Ba11Sr3 (Immm)

The starting structure is a calculated one from the Alexandria database (agm005532854).

Method
Structure relaxed by PBEsol in our DFT code. Also run on that structure: the hybrid HSE06 (our DFT code) and the hybrid HSE12s (our DFT code). Relaxed separately: the machine-learned potential PET-OMat-S.

Computing times, on virtual CPUs of a shared AMD EPYC server
Method | k-points | One run
PBEsol (our DFT code) | 2×2×8 | 78 s on 1 CPU
r2SCAN (GPAW) | 2×2×8 | not given
MS-PBEl (VASP) | 2×2×8 | not given
HSE06 (our DFT code) | 2×2×8 | 1.9 min on 6 CPUs
HSE12s (our DFT code) | 2×2×8 | 2.4 min on 6 CPUs
PET-OMat-S | n/a | under 1 s on 1 CPU
One run is the wall time to compute the 14-atom cell from scratch, at fixed geometry with those k-points, plus any analysis of its bands, orbitals and charges, which differs between methods.

PBEsol: This metal's phonons change too much with the k-mesh or smearing to give. HSE06 tends to make a metal's bands too wide and its moments too large, so a GGA is often nearer to measurement. HSE12s tends to make a metal's bands too wide and its moments too large, so a GGA is often nearer to measurement. HSE12s is a refit of the screened hybrid HSE06, with more exact exchange of half the range. The density of states is a broadened average over interpolated bands, and can be 20% or more from the value at the Fermi level itself.

Structure
data_Ba11Sr3
_symmetry_space_group_name_H-M 'Immm'
_symmetry_Int_Tables_number 71
_cell_length_a 4.288
_cell_length_b 18.212
_cell_length_c 20.613
_cell_angle_alpha 90
_cell_angle_beta 90
_cell_angle_gamma 90
loop_
_atom_site_label
_atom_site_fract_x
_atom_site_fract_y
_atom_site_fract_z
Sr1 0 0.5 0
Sr2 0.5 0 0.1972
Ba1 0 0 0
Ba2 0.5 0.2303 0
Ba3 0 0.1099 0.3555
Ba4 0 0.1919 0.172

Properties
Property | PBEsol | HSE06 | PET-OMat-S | HSE12s
Formation energy (eV/atom) | 0.070 | n/a | 0.063 | n/a
Volume per atom (Å³) | 57.49 | n/a | 62.99 | n/a
Density of states within 0.4 eV of E_F (states/eV per atom) | 1.72 | 1.43 | n/a | 1.52

It has no band gap in PBEsol. It has none in HSE06 or HSE12s either. Local-orbital LDA in the program SIESTA has no result, as its relaxation didn't settle in 14 steps.

Stability
At 0 K, PBEsol finds a vibration that is very soft or unstable. In PBEsol it is unstable against its elements.